Relaxed structures: SrSi2

One point defect at a time was put into SrSi2: Si vacancy; Si interstitial; H interstitial. The perfect cell has 24 atoms. Its lattice was held, and the atoms relaxed.

A neutral Si vacancy in SrSi2 (P4332), 24-atom cell, relaxed in PBEsol (GPAW):
{"group": "R3", "cell": {"a": 9.189, "c": 22.508}, "sites": [["Si", "3a", 0, 0, 0.2165], ["Si", "3a", 0, 0, 0.7083], ["Si", "3a", 0, 0, 0.9159], ["Si", "9b", 0.0491, 0.6046, 0.3631], ["Si", "9b", 0.0537, 0.6055, 0.8614], ["Si", "9b", 0.1133, 0.73, 0.5966], ["Si", "9b", 0.1207, 0.7222, 0.0968], ["Sr", "3a", 0, 0, 0.0656], ["Sr", "3a", 0, 0, 0.546], ["Sr", "9b", 0.005, 0.251, 0.8126], ["Sr", "9b", 0.006, 0.258, 0.3142]]}

A neutral Si interstitial in SrSi2 (P4332), 24-atom cell, relaxed in PBEsol (GPAW):
25
Lattice="6.4976 0 6.4976 0 6.4976 6.4976 0 -6.4976 6.4976" pbc="T T T"
Sr 2.296 -0.795 4.136
Si 1.121 2.126 4.461
Si 0.356 3.725 6.05
Si 0.818 -3.083 6.054
Si 3.739 -0.461 6.941
Sr 0.735 -5.86 7.239
Sr 1.084 1.114 7.547
Si 2.041 4.372 7.599
Si 2.267 -2.199 7.67
Si 4.373 1.317 8.332
Sr 5.542 -2.394 8.899
Si 2.847 2.869 9.25
Si 2.748 -3.88 9.266
Si 5.929 0.774 10.023
Sr 1.961 -1.09 10.542
Si 1.173 2.004 10.737
Si 4.635 -0.653 11.252
Si 5.288 5.335 11.813
Sr 4.228 -3.821 12.087
Sr 4.02 2.343 12.193
Si 6.195 -1.116 12.823
Si 3.901 -0.737 13.572
Si 4.353 1.061 15.097
Sr 5.77 -2.538 15.492
Si 5.923 0.465 16.711

A neutral H interstitial in SrSi2 (P4332), 24-atom cell, relaxed in PBEsol (GPAW):
{"group": "R3", "cell": {"a": 9.189, "c": 22.508}, "sites": [["H", "3a", 0, 0, 0.3549], ["Si", "3a", 0, 0, 0.2122], ["Si", "3a", 0, 0, 0.4268], ["Si", "3a", 0, 0, 0.7153], ["Si", "3a", 0, 0, 0.9142], ["Si", "9b", 0.0495, 0.6008, 0.8645], ["Si", "9b", 0.0532, 0.6042, 0.3629], ["Si", "9b", 0.1096, 0.7304, 0.0983], ["Si", "9b", 0.117, 0.7316, 0.5975], ["Sr", "3a", 0, 0, 0.0627], ["Sr", "3a", 0, 0, 0.5733], ["Sr", "9b", 0.001, 0.2518, 0.8141], ["Sr", "9b", 0.0846, 0.4129, 0.9808]]}
